Relaxed structures: NiAs2

The amount of Mn in NiAs2 was varied, by putting it in place of one Ni atom in cells of 24 and 12 atoms. In each cell the atoms and the lattice relaxed.

NiAs2 (Pnnm), relaxed in LDA (GPAW):
{"group": "Pnnm", "cell": {"a": 4.662, "b": 5.701, "c": 3.518}, "sites": [["As", "4g", 0.2079, 0.3672, 0], ["Ni", "2a", 0, 0, 0]]}

Mn substituting for Ni in NiAs2 (Pnnm), 12.5% Mn, spin-polarized, relaxed in LDA (GPAW):
{"group": "C2/m", "cell": {"a": 9.628, "b": 13.454, "c": 7.488, "beta": 129.9}, "sites": [["As", "4i", 0.082, 0.5, 0.8605], ["As", "4i", 0.0838, 0, 0.8676], ["As", "8j", 0.0848, 0.2513, 0.8686], ["As", "8j", 0.2139, 0.1269, 0.6335], ["As", "8j", 0.2208, 0.3785, 0.6335], ["Mn", "2d", 0, 0.5, 0.5], ["Ni", "2c", 0, 0, 0.5], ["Ni", "4g", 0, 0.1271, 0], ["Ni", "4g", 0, 0.3765, 0], ["Ni", "4h", 0, 0.2547, 0.5]]}

Mn substituting for Ni in NiAs2 (Pnnm), 25% Mn, relaxed in LDA (GPAW):
{"group": "C2/m", "cell": {"a": 9.944, "b": 6.375, "c": 7.635, "beta": 130.59}, "sites": [["As", "4i", 0.0821, 0, 0.8656], ["As", "4i", 0.0901, 0.5, 0.8594], ["As", "8j", 0.2204, 0.256, 0.6337], ["Mn", "2d", 0, 0.5, 0.5], ["Ni", "2c", 0, 0, 0.5], ["Ni", "4g", 0, 0.2631, 0]]}
